Relaxed structures: Cu2Te

One point defect at a time was put into Cu2Te: Cu vacancy (11-fold site); Cu vacancy (10-fold site). The perfect cell has 36 atoms. Its lattice was held, and the atoms relaxed.

A neutral Cu vacancy (11-fold site) in Cu2Te (Cmcm), 36-atom cell, relaxed in r2SCAN+D3(BJ):
35
Lattice="4.0733 0 -7.9102 -6.1099 7.1097 0 6.1099 7.1097 0" pbc="T T T"
Cu -0.025 6.301 -7.128
Te 6.126 4.822 -7.01
Cu 4.073 0.736 -6.921
Cu 4.073 6.277 -6.921
Cu 2.03 7.812 -6.907
Cu 6.117 7.812 -6.936
Te 4.073 11.895 -6.921
Te 2.021 4.822 -6.832
Cu 8.172 6.301 -6.715
Cu -0.035 7.866 -5.205
Cu 6.229 6.359 -4.972
Cu 4.211 7.852 -5.024
Te 6.136 9.466 -5.031
Te 4.131 2.322 -4.902
Cu -2.072 6.414 -4.937
Cu 2.078 6.503 -4.872
Cu 2.059 0.848 -4.834
Te 2.076 9.106 -4.626
Cu 0.056 6.473 -3.054
Te -1.936 4.847 -2.955
Te 2.037 4.861 -2.966
Cu 6.181 7.841 -3.021
Te -0.101 11.956 -2.977
Cu 2.037 13.354 -2.966
Cu 4.017 6.473 -2.879
Cu -2.108 7.841 -2.912
Te 1.997 9.106 -1.307
Cu 1.995 6.503 -1.061
Cu -4.096 7.957 -1.099
Te -0.057 2.322 -1.03
Cu -2.156 6.359 -0.961
Cu 0.035 13.523 -0.996
Cu -0.138 7.852 -0.909
Te -2.062 9.466 -0.902
Cu 4.108 7.866 -0.727

A neutral Cu vacancy (11-fold site) in Cu2Te (Cmcm), 36-atom cell, relaxed in rVV10:
35
Lattice="4.1517 0 -8.0766 -6.2276 7.2641 0 6.2276 7.2641 0" pbc="T T T"
Cu -0.027 6.426 -7.307
Te 6.222 4.931 -7.156
Cu 4.152 0.74 -7.067
Cu 4.152 6.473 -7.067
Cu 2.036 8 -7.083
Cu 6.267 8 -7.051
Te 4.152 12.136 -7.067
Te 2.081 4.931 -6.978
Cu 8.331 6.426 -6.827
Cu -0.034 8.02 -5.315
Cu 4.326 8.028 -5.057
Te 6.265 9.717 -5.136
Te 4.227 2.389 -5.018
Cu -2.122 6.528 -5.019
Cu 6.366 6.47 -5.048
Cu 2.139 6.666 -4.983
Cu 2.101 0.88 -4.914
Te 2.128 9.327 -4.757
Cu 0.004 6.568 -3.148
Cu 6.323 8.04 -3.082
Te -2.002 4.877 -3.018
Te 2.076 4.996 -3.029
Cu -2.171 8.04 -2.975
Te -0.074 12.141 -3.04
Cu 2.076 13.634 -3.029
Cu 4.148 6.568 -2.91
Te 2.024 9.327 -1.301
Cu 2.013 6.666 -1.075
Cu -4.177 8.144 -1.144
Te -0.075 2.389 -1.04
Cu -2.215 6.47 -1.009
Cu -0.175 8.028 -1
Cu 0.046 13.792 -1.039
Te -2.113 9.717 -0.922
Cu 4.186 8.02 -0.742

A neutral Cu vacancy (10-fold site) in Cu2Te (Cmcm), 36-atom cell, relaxed in r2SCAN+D3(BJ):
35
Lattice="4.0733 0 -7.9102 -6.1099 7.1097 0 6.1099 7.1097 0" pbc="T T T"
Cu 8.135 6.262 -7.126
Cu 6.132 7.843 -7.03
Cu 4.073 0.756 -6.921
Te 2.057 4.777 -6.925
Te 6.089 4.777 -6.918
Cu 4.073 6.351 -6.921
Te 4.073 11.885 -6.921
Cu 2.015 7.843 -6.813
Cu 0.011 6.262 -6.717
Cu 2.046 0.806 -5.294
Cu 6.039 6.469 -5.051
Cu -1.967 6.431 -5.001
Te 4.055 2.281 -4.875
Cu 2.016 6.324 -4.898
Cu 0.05 7.927 -4.857
Cu 3.99 7.88 -4.906
Te 6.099 9.338 -4.943
Te 2.042 9.499 -4.902
Te 2.037 4.669 -2.966
Cu 0.041 6.214 -2.967
Cu 4.032 6.214 -2.966
Cu -1.946 7.743 -2.957
Cu 6.019 7.743 -2.976
Cu 2.037 7.829 -2.966
Te 0.227 12.166 -2.996
Te -2.264 5.056 -2.937
Te 0.019 2.281 -1.058
Cu 4.023 7.927 -1.076
Cu 2.058 6.324 -1.034
Cu 0.083 7.88 -1.027
Te -2.026 9.338 -0.99
Te 2.031 9.499 -1.03
Cu -1.966 6.469 -0.882
Cu -0.07 13.54 -0.932
Cu -4.083 7.916 -0.639

A neutral Cu vacancy (10-fold site) in Cu2Te (Cmcm), 36-atom cell, relaxed in rVV10:
35
Lattice="4.1517 0 -8.0766 -6.2276 7.2641 0 6.2276 7.2641 0" pbc="T T T"
Cu 8.296 6.384 -7.286
Cu 6.26 8.019 -7.215
Cu 4.152 0.793 -7.067
Te 2.105 4.868 -7.082
Te 6.198 4.868 -7.052
Cu 4.152 6.504 -7.067
Te 4.152 12.118 -7.067
Cu 2.043 8.019 -6.92
Cu 0.007 6.384 -6.848
Cu 2.093 0.882 -5.485
Cu 6.191 6.633 -5.167
Cu -2.018 6.568 -5.11
Te 6.196 9.537 -5.062
Te 4.142 2.357 -4.969
Cu 2.04 6.414 -4.984
Cu 4.043 8.022 -4.97
Cu 0.064 8.105 -4.964
Te 2.091 9.74 -4.995
Cu 0.073 6.31 -3.067
Te 0.23 12.439 -3.067
Te 2.076 4.686 -3.029
Te -2.306 5.175 -2.99
Cu 4.078 6.31 -2.991
Cu -1.895 7.929 -3.024
Cu 6.046 7.929 -3.034
Cu 2.076 8.008 -3.029
Te 0.01 2.357 -1.088
Cu 2.111 6.414 -1.073
Cu 0.109 8.022 -1.087
Cu 4.088 8.105 -1.094
Te 2.061 9.74 -1.063
Te -2.045 9.537 -0.995
Cu -2.04 6.633 -0.89
Cu -0.058 13.832 -0.948
Cu -4.169 8.146 -0.572
